Relaxed structures: Cd5B3O9Cl

One point defect at a time was put into Cd5B3O9Cl: B vacancy (site 1 of 2); Cd vacancy (next to 2 Cl and 4 O); Cd interstitial. The perfect cell has 36 atoms. Its lattice was held, and the atoms relaxed.

Cd5B3O9Cl (Cm), relaxed in PBEsol:
{"group": "Cm", "cell": {"a": 8.176, "b": 15.992, "c": 3.481, "beta": 99.02}, "sites": [["B", "2a", 0.3319, 0, 0.6612], ["B", "4b", 0.3807, 0.3011, 0.0221], ["Cd", "2a", 0.4994, 0.5, 0.9979], ["Cd", "4b", 0.0732, 0.3717, 0.2537], ["Cd", "4b", 0.1982, 0.1755, 0.5982], ["Cl", "2a", 0.2616, 0.5, 0.3971], ["O", "2a", 0.161, 0, 0.5606], ["O", "4b", 0.0197, 0.1474, 0.0343], ["O", "4b", 0.2269, 0.3197, 0.8113], ["O", "4b", 0.3913, 0.228, 0.2365], ["O", "4b", 0.4104, 0.0766, 0.7076]]}

Cd5B3O9Cl (Cm), relaxed in r2SCAN:
{"group": "Cm", "cell": {"a": 8.208, "b": 16.07, "c": 3.487, "beta": 99.19}, "sites": [["B", "2a", 0.1673, 0.5, 0.3394], ["B", "4b", 0.1199, 0.1988, 0.9781], ["Cd", "2a", 0.4994, 0.5, 0.9989], ["Cd", "4b", 0.301, 0.3246, 0.3972], ["Cd", "4b", 0.4272, 0.1284, 0.7467], ["Cl", "2a", 0.2379, 0, 0.6017], ["O", "2a", 0.3375, 0.5, 0.4348], ["O", "4b", 0.0892, 0.4241, 0.2954], ["O", "4b", 0.1105, 0.2724, 0.7721], ["O", "4b", 0.2723, 0.1797, 0.1887], ["O", "4b", 0.4814, 0.352, 0.9622]]}

A neutral B vacancy (site 1 of 2) in Cd5B3O9Cl (Cm), 36-atom cell, relaxed in PBEsol:
35
Lattice="1.1068 0 -6.8728 -8.1761 0 -0.0182 -4.088 7.9959 -0.0091" pbc="T T T"
Cd -7.029 0 -6.811
O -6.938 2.326 -6.799
B -8.071 3.16 -6.789
B -3.983 4.835 -6.78
O -2.85 5.669 -6.79
Cd -2.607 2.005 -6.037
O -3.956 3.727 -5.95
O -8.044 4.268 -5.96
Cd -6.695 5.99 -6.046
Cl -1.124 0 -5.543
Cd -5.856 2.966 -4.87
Cd -9.944 5.029 -4.88
O -5.039 0 -4.706
O -4.25 1.216 -4.504
O -8.338 6.78 -4.513
O -1.627 2.801 -4.065
O -5.715 5.195 -4.074
Cd -7.466 0 -3.602
O -7.493 2.334 -3.377
B -8.641 3.139 -3.402
B -4.553 4.857 -3.393
O -3.405 5.662 -3.368
O -4.563 3.663 -2.693
O -8.651 4.333 -2.702
Cd -3.122 2.001 -2.553
Cd -7.21 5.995 -2.562
Cl -1.567 0 -2.11
O -6.67 0 -1.55
Cd -6.374 2.823 -1.456
Cd -10.462 5.172 -1.465
B -5.329 0 -1.211
O -4.708 1.228 -1.054
O -8.796 6.767 -1.063
O -2.155 2.933 -0.628
O -6.243 5.062 -0.637

A neutral B vacancy (site 1 of 2) in Cd5B3O9Cl (Cm), 36-atom cell, relaxed in r2SCAN:
35
Lattice="1.12 0 -6.883 -8.2083 0 -0.0078 -4.1041 8.035 -0.0039" pbc="T T T"
Cd -7.012 0 -6.766
O -6.969 2.355 -6.792
B -8.101 3.181 -6.797
B -3.997 4.854 -6.793
O -2.865 5.68 -6.788
Cd -2.605 2.02 -6.042
O -3.985 3.725 -5.998
O -8.089 4.31 -6.002
Cd -6.71 6.015 -6.046
Cl -1.131 0 -5.551
Cd -5.874 2.974 -4.856
Cd -9.978 5.061 -4.86
O -5.05 0 -4.704
O -4.256 1.223 -4.505
O -8.36 6.811 -4.509
O -1.622 2.821 -4.068
O -5.726 5.214 -4.072
Cd -7.474 0 -3.587
O -7.531 2.362 -3.361
B -8.676 3.161 -3.392
B -4.572 4.873 -3.388
O -3.427 5.672 -3.357
O -4.586 3.67 -2.712
O -8.691 4.365 -2.716
Cd -3.13 2.006 -2.554
Cd -7.234 6.028 -2.557
Cl -1.553 0 -2.101
O -6.684 0 -1.523
Cd -6.394 2.831 -1.433
Cd -10.498 5.204 -1.437
B -5.342 0 -1.204
O -4.72 1.223 -1.056
O -8.824 6.812 -1.06
O -2.159 2.937 -0.634
O -6.263 5.098 -0.637

A neutral Cd vacancy (next to 2 Cl and 4 O) in Cd5B3O9Cl (Cm), 36-atom cell, spin-polarized, relaxed in PBEsol:
35
Lattice="1.1068 0 -6.8728 -8.1761 0 -0.0182 -4.088 7.9959 -0.0091" pbc="T T T"
B -8.107 3.336 -6.858
B -3.999 4.665 -6.774
O -6.977 2.586 -6.721
O -2.867 5.42 -6.674
O -8.208 4.578 -6.261
O -4.093 3.46 -6.092
Cd -2.43 1.937 -6.03
Cd -6.567 6.052 -5.952
Cl -4.908 7.955 -5.662
Cd -5.863 2.675 -4.785
Cd -9.943 5.193 -4.796
O -5.956 0.444 -4.65
B -4.656 0.055 -4.512
O -3.736 1.073 -4.459
O -8.361 6.73 -4.45
O -1.581 2.971 -4.118
O -5.78 5.072 -4.116
Cd 0.457 0.004 -3.427
B -4.604 4.742 -3.444
B -8.67 3.257 -3.322
O -3.513 5.582 -3.334
O -7.588 2.406 -3.197
O -4.646 3.488 -2.866
Cd -3.038 2.033 -2.555
O -8.739 4.458 -2.643
Cd -7.16 5.992 -2.548
Cl -5.692 7.99 -2.004
O -10.597 7.694 -1.631
Cd -10.512 5.423 -1.36
Cd -6.412 2.744 -1.333
B -9.327 7.967 -1.22
O -4.769 1.26 -1.063
O -8.544 6.86 -0.952
O -2.173 2.931 -0.656
O -6.212 4.999 -0.662

A neutral Cd vacancy (next to 2 Cl and 4 O) in Cd5B3O9Cl (Cm), 36-atom cell, spin-polarized, relaxed in r2SCAN:
35
Lattice="1.12 0 -6.883 -8.2083 0 -0.0078 -4.1041 8.035 -0.0039" pbc="T T T"
B -8.129 3.352 -6.846
B -4.008 4.689 -6.784
O -6.99 2.621 -6.727
O -2.871 5.428 -6.685
O -8.23 4.581 -6.234
O -4.103 3.48 -6.119
Cd -2.43 1.95 -6.027
Cd -6.586 6.075 -5.948
Cl -4.923 7.998 -5.663
Cd -5.871 2.685 -4.774
Cd -9.976 5.224 -4.776
O -5.977 0.421 -4.671
B -4.676 0.056 -4.526
O -3.789 1.097 -4.465
O -8.379 6.784 -4.455
O -1.584 2.972 -4.119
O -5.784 5.096 -4.107
Cd 0.464 0.003 -3.43
B -4.62 4.767 -3.426
B -8.699 3.268 -3.33
O -3.525 5.602 -3.328
O -7.615 2.425 -3.21
O -4.659 3.521 -2.835
O -8.771 4.473 -2.664
Cd -3.048 2.054 -2.549
Cd -7.189 6.009 -2.541
Cl -5.721 8.028 -2.011
O -10.635 7.775 -1.611
Cd -6.422 2.732 -1.336
Cd -10.546 5.461 -1.349
B -9.36 8.004 -1.202
O -4.758 1.243 -1.047
O -8.607 6.878 -0.945
O -2.164 2.949 -0.645
O -6.233 5.034 -0.645

A neutral Cd interstitial in Cd5B3O9Cl (Cm), 36-atom cell, relaxed in PBEsol:
37
Lattice="1.1068 0 -6.8728 -8.1761 0 -0.0182 -4.088 7.9959 -0.0091" pbc="T T T"
B -4.059 4.623 -6.767
O -2.928 5.409 -6.787
B -8.275 3.614 -6.741
O -8.464 4.939 -6.501
O -7.138 2.95 -6.406
Cd -2.637 1.862 -6.014
O -4.067 3.508 -5.955
Cd -6.574 5.982 -5.919
Cl -0.841 0.065 -5.684
O -10.169 7.71 -4.929
Cd -9.986 5.215 -4.817
Cd -5.818 2.717 -4.73
B -8.838 7.833 -4.554
O -4.239 1.124 -4.487
O -8.154 6.671 -4.367
O -1.623 2.951 -4.19
O -5.865 5.024 -4.101
O -3.602 5.675 -3.469
B -8.695 3.155 -3.401
B -4.683 4.815 -3.437
Cd -7.554 0.019 -3.338
O -7.572 2.326 -3.336
Cl -1.899 0.008 -2.839
Cd -3.262 2.09 -2.693
O -4.637 3.689 -2.636
O -8.749 4.242 -2.556
Cd -7.254 5.812 -2.444
O -10.016 7.28 -1.983
Cd -2.494 5.036 -1.65
Cd -6.523 2.729 -1.296
B -8.971 7.908 -1.32
O -4.826 1.298 -1.143
Cd -0.82 1.238 -0.861
O -7.959 7.164 -0.834
O -2.218 2.909 -0.568
O -6.297 4.885 -0.637
Cd -11.479 7.445 -0.184
